Relaxed structures: AlN

In AlN, every Al atom was replaced by B, Sc or Ga. Each began in the structure of AlN, and the atoms and the lattice relaxed within its symmetry.

AlN (P63/mmc), relaxed in PBE+D3(BJ)-ATM (our DFT code):
{"group": "P6_3/mmc", "cell": {"a": 3.295, "c": 4.15}, "sites": [["Al", "2d", "1/3", "2/3", 0.75], ["N", "2c", "1/3", "2/3", 0.25]]}

AlN (P63/mmc), relaxed in r2SCAN+D4 (our DFT code):
{"group": "P6_3/mmc", "cell": {"a": 3.285, "c": 4.122}, "sites": [["Al", "2d", "1/3", "2/3", 0.75], ["N", "2c", "1/3", "2/3", 0.25]]}

ScN (P63/mmc), relaxed in PBE (Quantum ESPRESSO):
{"group": "P6_3/mmc", "cell": {"a": 3.724, "c": 4.499}, "sites": [["N", "2c", "1/3", "2/3", 0.25], ["Sc", "2d", "1/3", "2/3", 0.75]]}

ScN (P63/mmc), relaxed in rev-vdW-DF2 (CP2K):
{"group": "P6_3/mmc", "cell": {"a": 3.711, "c": 4.489}, "sites": [["N", "2c", "1/3", "2/3", 0.25], ["Sc", "2d", "1/3", "2/3", 0.75]]}

GaN (P63/mmc), unstable to distortion according to a learned potential, relaxed in PBE (Quantum ESPRESSO):
{"group": "P6_3/mmc", "cell": {"a": 3.326, "c": 4.883}, "sites": [["Ga", "2d", "1/3", "2/3", 0.75], ["N", "2c", "1/3", "2/3", 0.25]]}

GaN (P63/mmc), unstable to distortion according to a learned potential, relaxed in PBE+D3(BJ)-ATM (our DFT code):
{"group": "P6_3/mmc", "cell": {"a": 3.318, "c": 4.773}, "sites": [["Ga", "2d", "1/3", "2/3", 0.75], ["N", "2c", "1/3", "2/3", 0.25]]}

GaN (P63/mmc), unstable to distortion according to a learned potential, relaxed in r2SCAN+D4 (our DFT code):
{"group": "P6_3/mmc", "cell": {"a": 3.295, "c": 4.711}, "sites": [["Ga", "2d", "1/3", "2/3", 0.75], ["N", "2c", "1/3", "2/3", 0.25]]}

GaN (P63/mmc), unstable to distortion according to a learned potential, relaxed in rev-vdW-DF2 (CP2K):
{"group": "P6_3/mmc", "cell": {"a": 3.336, "c": 4.857}, "sites": [["Ga", "2d", "1/3", "2/3", 0.75], ["N", "2c", "1/3", "2/3", 0.25]]}

GaN (P63/mmc), held on the lattice of AlN, relaxed in PBE (Quantum ESPRESSO):
{"group": "P6_3/mmc", "cell": {"a": 3.315, "c": 4.174}, "sites": [["Ga", "2d", "1/3", "2/3", 0.75], ["N", "2c", "1/3", "2/3", 0.25]]}

GaN (P63/mmc), held on the lattice of AlN, relaxed in rev-vdW-DF2 (CP2K):
{"group": "P6_3/mmc", "cell": {"a": 3.302, "c": 4.201}, "sites": [["Ga", "2d", "1/3", "2/3", 0.75], ["N", "2c", "1/3", "2/3", 0.25]]}
